Relaxed structures: Zr2SnSiO8

Films of Zr2SnSiO8 with (100) faces were cut to different thicknesses. Each has the bulk's composition, and bare surfaces. The in-plane lattice was held at the bulk's, and all atoms relaxed.

The (100) surface of Zr2SnSiO8 (I-4m2), 3.4 Å film, relaxed in PBE (VASP):
12
Lattice="6.8034 0 0 0 6.4387 0 0 0 15.6488" pbc="T T F"
O 3.402 1.492 6.436
O 0 0.416 6.611
Sn 3.402 0.052 7.824
Si 0 1.623 7.824
O 1.27 2.63 7.824
O 5.533 2.63 7.824
Zr 3.402 2.936 7.824
O 2.086 4.99 7.824
O 4.717 4.99 7.824
Zr 0 5.306 7.824
O 0 0.416 9.038
O 3.402 1.492 9.213

The (100) surface of Zr2SnSiO8 (I-4m2), 6.8 Å film, relaxed in PBE (VASP):
24
Lattice="6.8034 0 0 0 6.4387 0 0 0 19.0502" pbc="T T F"
O 3.402 1.478 6.505
O 2.029 4.874 7.001
O 4.775 4.874 7.001
O 0 0.202 7.636
Zr 3.402 3.132 7.592
Sn 3.402 6.262 7.612
Zr 0 4.592 7.818
O 1.226 2.73 7.86
O 5.577 2.73 7.86
Si 0 1.689 8.252
O 3.402 1.371 9.189
O 3.402 4.697 9.175
O 0 1.478 9.875
O 0 4.59 9.861
Si 3.402 4.908 10.798
Zr 3.402 1.373 11.232
O 2.176 5.95 11.19
O 4.628 5.95 11.19
Sn 0 3.042 11.438
O 3.402 3.422 11.414
Zr 0 6.351 11.458
O 1.373 1.655 12.05
O 5.43 1.655 12.05
O 0 4.698 12.546

The (100) surface of Zr2SnSiO8 (I-4m2), 10.2 Å film, relaxed in PBE (VASP):
36
Lattice="6.8034 0 0 0 6.4387 0 0 0 22.4516" pbc="T T F"
O 3.402 1.758 6.436
O 0 0.393 6.788
Sn 3.402 0.085 7.428
O 2.091 5.01 7.464
O 4.712 5.01 7.464
Si 0 1.636 7.891
O 1.24 2.719 7.948
O 5.564 2.719 7.948
Zr 3.402 3.167 7.937
Zr 0 5.056 7.904
O 3.402 1.187 9.112
O 0 0.494 9.151
O 0 4.644 9.913
O 3.402 3.699 9.973
Zr 3.402 1.345 11.226
O 1.349 1.797 11.226
O 5.454 1.797 11.226
Sn 0 3.192 11.226
Si 3.402 4.761 11.226
O 2.173 5.878 11.226
O 4.631 5.878 11.226
Zr 0 6.435 11.226
O 3.402 3.699 12.479
O 0 4.644 12.538
O 0 0.494 13.3
O 3.402 1.187 13.34
O 1.24 2.719 14.504
O 5.564 2.719 14.504
Zr 3.402 3.167 14.515
Zr 0 5.056 14.548
Si 0 1.636 14.561
Sn 3.402 0.085 15.023
O 2.091 5.01 14.988
O 4.712 5.01 14.988
O 0 0.393 15.664
O 3.402 1.758 16.016
